Relaxed structures: Ba2Zr2Ti3O12

A uniaxial stress strained Ba2Zr2Ti3O12 along [11-20]. Positive strain is tensile. Indices refer to the conventional cell of the ordered crystal (R-3). The atoms and the rest of the lattice relaxed, so that the only stress is the imposed one.

Ba2Zr2Ti3O12 (R-3), +1.5% uniaxial strain along [11-20], relaxed in PBEsol (VASP):
{"group": "P-1", "cell": {"a": 5.395, "b": 5.396, "c": 9.924, "alpha": 105.63, "beta": 90.43, "gamma": 119.02}, "sites": [["Ba", "2i", 0.1374, 0.2719, 0.407], ["O", "2i", 0.0652, 0.393, 0.1166], ["O", "2i", 0.1071, 0.768, 0.3397], ["O", "2i", 0.2796, 0.214, 0.8843], ["O", "2i", 0.33, 0.0474, 0.1155], ["O", "2i", 0.3403, 0.7713, 0.6591], ["O", "2i", 0.4312, 0.3248, 0.6598], ["Ti", "1a", 0, 0, 0], ["Ti", "2i", 0.4131, 0.8287, 0.2419], ["Zr", "2i", 0.2732, 0.5457, 0.8149]]}

Ba2Zr2Ti3O12 (R-3), +3% uniaxial strain along [11-20], relaxed in PBEsol (VASP):
{"group": "P-1", "cell": {"a": 5.396, "b": 5.401, "c": 9.876, "alpha": 105.56, "beta": 90.81, "gamma": 118.07}, "sites": [["Ba", "2i", 0.139, 0.2721, 0.4061], ["O", "2i", 0.0613, 0.3882, 0.1174], ["O", "2i", 0.1059, 0.7669, 0.339], ["O", "2i", 0.2795, 0.2156, 0.8845], ["O", "2i", 0.3309, 0.047, 0.1157], ["O", "2i", 0.3414, 0.7745, 0.6582], ["O", "2i", 0.4335, 0.3287, 0.6598], ["Ti", "1a", 0, 0, 0], ["Ti", "2i", 0.4132, 0.831, 0.2429], ["Zr", "2i", 0.275, 0.5479, 0.8152]]}

Ba2Zr2Ti3O12 (R-3), +4.5% uniaxial strain along [11-20], relaxed in PBEsol (VASP):
{"group": "P-1", "cell": {"a": 5.395, "b": 5.413, "c": 9.83, "alpha": 105.44, "beta": 91.11, "gamma": 117.13}, "sites": [["Ba", "2i", 0.1408, 0.2726, 0.4054], ["O", "2i", 0.0552, 0.3813, 0.1178], ["O", "2i", 0.1046, 0.766, 0.3377], ["O", "2i", 0.2811, 0.2179, 0.8851], ["O", "2i", 0.3319, 0.0478, 0.1166], ["O", "2i", 0.3422, 0.7774, 0.6569], ["O", "2i", 0.4358, 0.3324, 0.6596], ["Ti", "1a", 0, 0, 0], ["Ti", "2i", 0.4148, 0.8351, 0.2443], ["Zr", "2i", 0.277, 0.5491, 0.8155]]}

Ba2Zr2Ti3O12 (R-3), +4.5% uniaxial strain along [11-20], other dimensions held, relaxed in PBEsol (VASP):
{"group": "P-1", "cell": {"a": 5.455, "b": 5.455, "c": 9.975, "alpha": 74.5, "beta": 74.5, "gamma": 62.21}, "sites": [["Ba", "2i", 0.1282, 0.1404, 0.5972], ["O", "2i", 0.0624, 0.3331, 0.8825], ["O", "2i", 0.1133, 0.6613, 0.6594], ["O", "2i", 0.2642, 0.9482, 0.1171], ["O", "2i", 0.3324, 0.7234, 0.8846], ["O", "2i", 0.3345, 0.437, 0.3377], ["O", "2i", 0.4373, 0.8914, 0.3358], ["Ti", "1a", 0, 0, 0], ["Ti", "2i", 0.4063, 0.416, 0.7568], ["Zr", "2i", 0.2702, 0.2749, 0.1852]]}
